Computed properties of Hg5ZnSSe5 (Pm)

Hg5ZnSSe5 was modelled from Cd5ZnSSe5 (Pm; itself made from CdSe by substitution) by replacing Cd by Hg.

We optimised the atoms and lattice with plane-wave PBE in VASP, keeping the symmetry. For comparison we relaxed it with the machine-learned potential PET-OMat-S.

Computing times, on virtual CPUs of a shared server
Method | k-points | One run
PBE (VASP) | 3×6×3 | 4.5 min on 1 CPU
LAK (VASP) | 3×6×3 | 7.5 min on 4 CPUs
PET-OMat-S | n/a | under 1 s on 1 CPU
One run is the wall time to compute the 12-atom cell from scratch, at fixed geometry with those k-points, plus any analysis of its bands, orbitals and charges, which differs between methods.

The formation energy's elemental references include the S8 molecule.

data_Hg5ZnSSe5
_symmetry_space_group_name_H-M 'Pm'
_symmetry_Int_Tables_number 6
_cell_length_a 7.52
_cell_length_b 4.315
_cell_length_c 10.662
_cell_angle_alpha 90
_cell_angle_beta 90.15
_cell_angle_gamma 90
loop_
_atom_site_label
_atom_site_fract_x
_atom_site_fract_y
_atom_site_fract_z
S1 0.3143 0 0.5972
Zn1 0.1751 0.5 0.6601
Se1 0.174 0.5 0.8941
Se2 0.6624 0 0.9164
Se3 0.853 0.5 0.5864
Se4 0.0051 0 0.2398
Se5 0.4958 0.5 0.2605
Hg1 0.0048 0 0.9852
Hg2 0.4951 0.5 0.0098
Hg3 0.6569 0 0.663
Hg4 0.8387 0.5 0.3334
Hg5 0.3249 0 0.3541

Zn has 2 S at 2.49 and 2 Se at 2.49 to 2.54 Å.

At 0 K, PET-OMat-S finds no imaginary vibration in a supercell of 24 atoms.

Property | Method and value
Formation energy (eV/atom) | PBE gives −0.260, PET-OMat-S gives −0.256
Volume per atom (Å³) | PBE gives 28.83, PET-OMat-S gives 28.83
Bulk modulus (GPa) | PET-OMat-S gives 43

It has no band gap in PBE. The force field Stillinger-Weber disagrees on the volume per atom, giving 26.60 Å³.